Relaxed structures: SrCu2Te2

In SrCu2Te2, every Sr atom was replaced by Ca or Ba. Each began in the structure of SrCu2Te2, and the atoms and the lattice relaxed within its symmetry.

SrCu2Te2 (P-3m1), relaxed in PBEsol (VASP):
{"group": "P-3m1", "cell": {"a": 4.389, "c": 7.367}, "sites": [["Cu", "2d", "1/3", "2/3", 0.357], ["Sr", "1a", 0, 0, 0], ["Te", "2d", "1/3", "2/3", 0.7227]]}

SrCu2Te2 (P-3m1), relaxed in r2SCAN (VASP):
{"group": "P-3m1", "cell": {"a": 4.439, "c": 7.486}, "sites": [["Cu", "2d", "1/3", "2/3", 0.3589], ["Sr", "1a", 0, 0, 0], ["Te", "2d", "1/3", "2/3", 0.7235]]}

SrCu2Te2 (P-3m1), relaxed in LDA (GPAW):
{"group": "P-3m1", "cell": {"a": 4.33, "c": 7.276}, "sites": [["Cu", "2d", "1/3", "2/3", 0.3564], ["Sr", "1a", 0, 0, 0], ["Te", "2d", "1/3", "2/3", 0.7221]]}

SrCu2Te2 (P-3m1), relaxed in BEEF-vdW (VASP):
{"group": "P-3m1", "cell": {"a": 4.526, "c": 7.551}, "sites": [["Cu", "2d", "1/3", "2/3", 0.3507], ["Sr", "1a", 0, 0, 0], ["Te", "2d", "1/3", "2/3", 0.7249]]}

CaCu2Te2 (P-3m1), relaxed in HSE06 (VASP):
{"group": "P-3m1", "cell": {"a": 4.385, "c": 7.243}, "sites": [["Ca", "1a", 0, 0, 0], ["Cu", "2d", "1/3", "2/3", 0.3705], ["Te", "2d", "1/3", "2/3", 0.7404]]}

CaCu2Te2 (P-3m1), relaxed in LDA (GPAW):
{"group": "P-3m1", "cell": {"a": 4.255, "c": 7.046}, "sites": [["Ca", "1a", 0, 0, 0], ["Cu", "2d", "1/3", "2/3", 0.3677], ["Te", "2d", "1/3", "2/3", 0.7379]]}

CaCu2Te2 (P-3m1), relaxed in BEEF-vdW (VASP):
{"group": "P-3m1", "cell": {"a": 4.437, "c": 7.335}, "sites": [["Ca", "1a", 0, 0, 0], ["Cu", "2d", "1/3", "2/3", 0.3709], ["Te", "2d", "1/3", "2/3", 0.741]]}

BaCu2Te2 (P-3m1), relaxed in PBEsol (VASP):
{"group": "P-3m1", "cell": {"a": 4.437, "c": 7.655}, "sites": [["Ba", "1a", 0, 0, 0], ["Cu", "2d", "1/3", "2/3", 0.3577], ["Te", "2d", "1/3", "2/3", 0.7105]]}

BaCu2Te2 (P-3m1), relaxed in r2SCAN (VASP):
{"group": "P-3m1", "cell": {"a": 4.497, "c": 7.788}, "sites": [["Ba", "1a", 0, 0, 0], ["Cu", "2d", "1/3", "2/3", 0.3582], ["Te", "2d", "1/3", "2/3", 0.7106]]}

BaCu2Te2 (P-3m1), relaxed in LDA (GPAW):
{"group": "P-3m1", "cell": {"a": 4.383, "c": 7.587}, "sites": [["Ba", "1a", 0, 0, 0], ["Cu", "2d", "1/3", "2/3", 0.3562], ["Te", "2d", "1/3", "2/3", 0.7082]]}

BaCu2Te2 (P-3m1), relaxed in BEEF-vdW (VASP):
{"group": "P-3m1", "cell": {"a": 4.586, "c": 7.833}, "sites": [["Ba", "1a", 0, 0, 0], ["Cu", "2d", "1/3", "2/3", 0.3501], ["Te", "2d", "1/3", "2/3", 0.7129]]}

BaCu2Te2 (P-3m1), held on the lattice of SrCu2Te2, relaxed in HSE06 (VASP):
{"group": "P-3m1", "cell": {"a": 4.469, "c": 7.483}, "sites": [["Ba", "1a", 0, 0, 0], ["Cu", "2d", "1/3", "2/3", 0.3575], ["Te", "2d", "1/3", "2/3", 0.7157]]}

BaCu2Te2 (P-3m1), held on the lattice of SrCu2Te2, relaxed in PBEsol (VASP):
{"group": "P-3m1", "cell": {"a": 4.389, "c": 7.367}, "sites": [["Ba", "1a", 0, 0, 0], ["Cu", "2d", "1/3", "2/3", 0.3533], ["Te", "2d", "1/3", "2/3", 0.7125]]}

BaCu2Te2 (P-3m1), held on the lattice of SrCu2Te2, relaxed in r2SCAN (VASP):
{"group": "P-3m1", "cell": {"a": 4.439, "c": 7.483}, "sites": [["Ba", "1a", 0, 0, 0], ["Cu", "2d", "1/3", "2/3", 0.3558], ["Te", "2d", "1/3", "2/3", 0.7125]]}

BaCu2Te2 (P-3m1), held on the lattice of SrCu2Te2, relaxed in LDA (GPAW):
{"group": "P-3m1", "cell": {"a": 4.33, "c": 7.273}, "sites": [["Ba", "1a", 0, 0, 0], ["Cu", "2d", "1/3", "2/3", 0.3515], ["Te", "2d", "1/3", "2/3", 0.7104]]}

BaCu2Te2 (P-3m1), held on the lattice of SrCu2Te2, relaxed in BEEF-vdW (VASP):
{"group": "P-3m1", "cell": {"a": 4.528, "c": 7.55}, "sites": [["Ba", "1a", 0, 0, 0], ["Cu", "2d", "1/3", "2/3", 0.3503], ["Te", "2d", "1/3", "2/3", 0.7141]]}
